Trigonal SnZn4S3Se2 from first principles

This crystal was derived from MgZn4S3Se2 (R3m; itself made from ZnS by substitution) by replacing Mg by Sn.

Method
Structure relaxed by PBEsol in the program VASP. Also run on that structure: the hybrid HSE06 (VASP). Relaxed separately: the machine-learned potential PET-MAD-S 1.6+D3(BJ).

Computing times, on virtual CPUs of a shared server
Method | k-points | One run
PBEsol (VASP) | 8×8×8 | 2.9 min on 4 CPUs
LAK (VASP) | 8×8×8 | 12 min on 8 CPUs
HSE06 (VASP) | 4×4×4 | 12 min on 16 CPUs
PET-MAD-S 1.6+D3(BJ) | n/a | under 1 s on 1 CPU
One run is the wall time to compute the 10-atom cell from scratch, at fixed geometry with those k-points, plus any analysis of its bands, orbitals and charges, which differs between methods.

A machine-learned potential finds that this structure, once disturbed, distorts and gains at least 44 meV per atom. The formation energy's elemental references include the S8 molecule.

Structure
The crystal is trigonal (R3m). Its primitive cell in extended XYZ format, in Å:
10
Lattice="1.949 -3.3758 0 1.949 3.3758 0 -1.949 1.1253 17.2184" pbc="T T T"
Sn 1.949 1.125 3.39
S 0 0 16.119
S 0 2.251 9.776
S 0 0 1.916
Zn 0 0 13.757
Zn 1.949 1.125 10.421
Zn 1.949 -1.125 7.419
Zn 1.949 1.125 16.765
Se 1.949 1.125 12.91
Se 1.949 1.125 6.534

Sn has 3 S at 2.69 and 1 Se at 3.14 Å.

Properties
Method | Band gap (eV) | Formation energy (eV/atom) | Volume per atom (Å³) | Highest TO phonon at Γ (cm⁻¹)
PBEsol | 0.02 | −0.595 | 22.66 | n/a
HSE06 | 0.65 | n/a | n/a | n/a
PET-MAD-S 1.6+D3(BJ) | n/a | −0.785 | 22.66 | 335

Local-orbital PBE in the program SIESTA disagrees on the volume per atom, giving 24.37 Å³.

Stability
At 0 K, local-orbital PBE in the program SIESTA finds it unstable, with imaginary vibration at the zone centre (down to 26i cm⁻¹).